Computed properties of LaRu3Sn2 (P6/mmm)

The starting structure is that of LaRu3Si2 (P6_3/m), with Si replaced by Sn.

Method
Structure relaxed by PBE in the program GPAW. Also run on that structure: r2SCAN+rVV10 (VASP). Relaxed separately: the machine-learned potential PET-OMat-S.

Computing times, on virtual CPUs of a shared server
Method | k-points | One run
PBE (GPAW) | 7×7×8 | 2.2 min on 8 CPUs
r2SCAN+rVV10 (VASP) | 7×7×8 | not given
PET-OMat-S | n/a | under 1 s on 1 CPU
One run is the wall time to compute the 6-atom cell from scratch, at fixed geometry with those k-points, plus any analysis of its bands, orbitals and charges, which differs between methods.

A machine-learned potential finds that this structure, once disturbed, distorts and gains at least 47 meV per atom. The density of states is a broadened average over interpolated bands, and can be 20% or more from the value at the Fermi level itself. The spins were started parallel, and another order may lie lower.

Properties
Property | Method and value
Formation energy (eV/atom) | PBE gives −0.151, PET-OMat-S gives −0.156
Spin moment per atom (μB) | PBE gives 0.16, r2SCAN+rVV10 gives 0.26
Volume per atom (Å³) | PBE gives 20.39, PET-OMat-S gives 20.32
Bulk modulus (GPa) | PET-OMat-S gives 133
Density of states at E_F (states/eV per atom) | PBE gives 1.12, r2SCAN+rVV10 gives 0.87

It has no band gap in PBE, and the states at the Fermi level are mainly Ru d.

Stability
At 0 K, PET-OMat-S finds it unstable, with imaginary vibration at the zone centre (down to 93i cm⁻¹).

Structure
{"space_group": "P6/mmm (No. 191)", "abc_angstrom": [5.826, 5.826, 4.161], "angles": [90, 90, 120], "sites": [["Ru", "3g", 0, 0.5, 0.5], ["Sn", "2c", 0.3333, 0.6667, 0], ["La", "1a", 0, 0, 0]]}